Relaxed structures: Cs2SbCl6

One point defect at a time was put into Cs2SbCl6: Cl vacancy (site 3 of 4); Cs vacancy. The perfect cell has 36 atoms. Its lattice was held, and the atoms relaxed.

Cs2SbCl6 (I41/amd), relaxed in PBEsol (Quantum ESPRESSO):
{"group": "I4_1/amd", "origin": 2, "cell": {"a": 10.341, "c": 20.692}, "sites": [["Cl", "8e", 0, 0.25, 0.2514], ["Cl", "8e", 0, 0.25, 0.7547], ["Cl", "16h", 0, 0.0028, 0.3742], ["Cl", "16h", 0, 0.0094, 0.8755], ["Cs", "16f", 0.2429, 0, 0.5], ["Sb", "4a", 0, 0.25, 0.875], ["Sb", "4b", 0, 0.25, 0.375]]}

A neutral Cl vacancy (site 3 of 4) in Cs2SbCl6 (I41/amd), 36-atom cell, relaxed in PBEsol (Quantum ESPRESSO):
35
Lattice="-10.3409 0 0 0 10.3409 0 -5.1704 -5.1704 -10.3459" pbc="T T T"
Cl -5.17 -2.686 -10.269
Cl -10.341 -2.539 -10.338
Cl -12.988 5.145 -10.278
Cl -7.694 5.145 -10.278
Sb -5.17 5.122 -10.278
Cl -10.341 -0.013 -7.908
Cl -5.17 0.059 -7.762
Cs -12.848 2.545 -7.823
Cs -7.834 2.545 -7.823
Cs -12.939 -2.547 -7.709
Cs -7.743 -2.547 -7.709
Cl -5.17 5.074 -7.742
Cl -10.341 5.164 -7.711
Cl -5.17 -2.242 -5.169
Cl -12.925 0.061 -5.182
Cl -7.757 0.061 -5.182
Sb -5.17 0.189 -5.177
Cl -10.341 2.617 -5.176
Cl -12.892 5.116 -5.168
Sb -10.341 5.145 -5.172
Cl -7.79 5.116 -5.168
Cl -10.341 7.685 -5.178
Cl -5.17 0.068 -2.588
Cl -5.17 5.078 -2.577
Cl -10.341 5.165 -2.634
Cs -7.766 7.822 -2.638
Cs -2.575 7.822 -2.638
Cl -10.341 -0.015 -2.459
Cs -7.857 2.522 -2.523
Cs -2.484 2.522 -2.523
Cl -7.671 5.145 -0.067
Sb -5.17 5.123 -0.066
Cl -2.67 5.145 -0.067
Cl -5.17 7.632 -0.083
Cl -10.341 7.78 -0.012

A neutral Cs vacancy in Cs2SbCl6 (I41/amd), 36-atom cell, spin-polarized, relaxed in PBEsol (Quantum ESPRESSO):
{"group": "C2", "cell": {"a": 23.132, "b": 10.341, "c": 10.341, "beta": 116.55}, "sites": [["Cl", "4c", 0.005, 0.8702, 0.7611], ["Cl", "4c", 0.006, 0.3803, 0.2515], ["Cl", "4c", 0.1261, 0.6305, 0.8791], ["Cl", "4c", 0.1263, 0.3778, 0.1344], ["Cl", "4c", 0.1263, 0.3802, 0.6139], ["Cl", "4c", 0.1263, 0.8723, 0.1216], ["Cl", "4c", 0.1266, 0.6174, 0.3739], ["Cl", "4c", 0.1266, 0.1379, 0.3723], ["Cl", "4c", 0.1266, 0.1146, 0.8824], ["Cl", "4c", 0.1271, 0.8702, 0.6383], ["Cl", "4c", 0.2457, 0.3768, 0.4943], ["Cl", "4c", 0.247, 0.8733, 0.9993], ["Cs", "2a", 0, 0.1226, 0], ["Cs", "2a", 0, 0.627, 0], ["Cs", "2b", 0, 0.6292, 0.5], ["Cs", "4c", 0.2462, 0.1249, 0.7489], ["Cs", "4c", 0.25, 0.6251, 0.7523], ["Sb", "4c", 0.1249, 0.3761, 0.3744], ["Sb", "4c", 0.1249, 0.8743, 0.8765]]}
